Relaxed structures: SnC

Films of SnC with (11-20) faces were cut to different thicknesses. Each has the bulk's composition, and bare surfaces. The in-plane lattice was held at the bulk's, and all atoms relaxed.

The (11-20) surface of SnC (P3m1), 3.6 Å film, relaxed in PBE:
12
Lattice="9.1173 0 0 0 6.2094 0 0 0 14.7927" pbc="T T F"
Sn 6.285 0.677 6.061
Sn 0.182 5.512 6.152
C 4.248 0.879 6.611
C 7.406 2.685 6.555
C 8.421 3.45 6.581
Sn 3.089 5.427 7.202
Sn 3.089 2.322 7.591
C 8.421 0.345 8.212
C 4.248 3.983 8.182
C 7.406 5.79 8.238
Sn 0.182 2.407 8.641
Sn 6.285 3.781 8.732

The (11-20) surface of SnC (P3m1), 5.4 Å film, relaxed in PBE:
18
Lattice="9.1173 0 0 0 6.2094 0 0 0 16.5855" pbc="T T F"
Sn 6.289 0.904 6.242
Sn 0.134 5.413 6.215
Sn 3.219 5.122 6.472
C 4.211 0.816 6.599
C 7.195 3.026 6.688
C 8.466 3.3 6.663
C 7.209 0.086 8.293
C 8.593 0.074 8.293
Sn 3.49 1.913 8.293
Sn 0.508 2.128 8.293
C 3.96 4.047 8.293
Sn 6.105 4.265 8.293
C 7.195 3.026 9.897
C 8.466 3.3 9.923
C 4.211 0.816 9.987
Sn 3.219 5.122 10.114
Sn 6.289 0.904 10.343
Sn 0.134 5.413 10.371

The (11-20) surface of SnC (P3m1), 7.2 Å film, relaxed in PBE:
24
Lattice="9.1173 0 0 0 6.2094 0 0 0 18.3783" pbc="T T F"
Sn 6.288 0.85 6.21
Sn 0.106 5.356 6.155
C 4.168 0.95 6.529
C 7.259 2.95 6.792
C 8.526 3.217 6.811
Sn 3.054 5.386 6.77
Sn 3.385 2.031 8.188
C 7.144 0.015 8.282
C 4.057 4.11 8.251
C 8.582 6.194 8.258
Sn 0.489 2.016 8.41
Sn 6.205 4.181 8.359
Sn 6.205 1.076 10.019
Sn 0.489 5.12 9.968
C 4.057 1.005 10.127
C 7.144 3.12 10.096
C 8.582 3.09 10.121
Sn 3.385 5.136 10.19
C 8.526 0.112 11.567
Sn 3.054 2.282 11.609
C 7.259 6.054 11.586
C 4.168 4.055 11.849
Sn 0.106 2.252 12.224
Sn 6.288 3.955 12.168
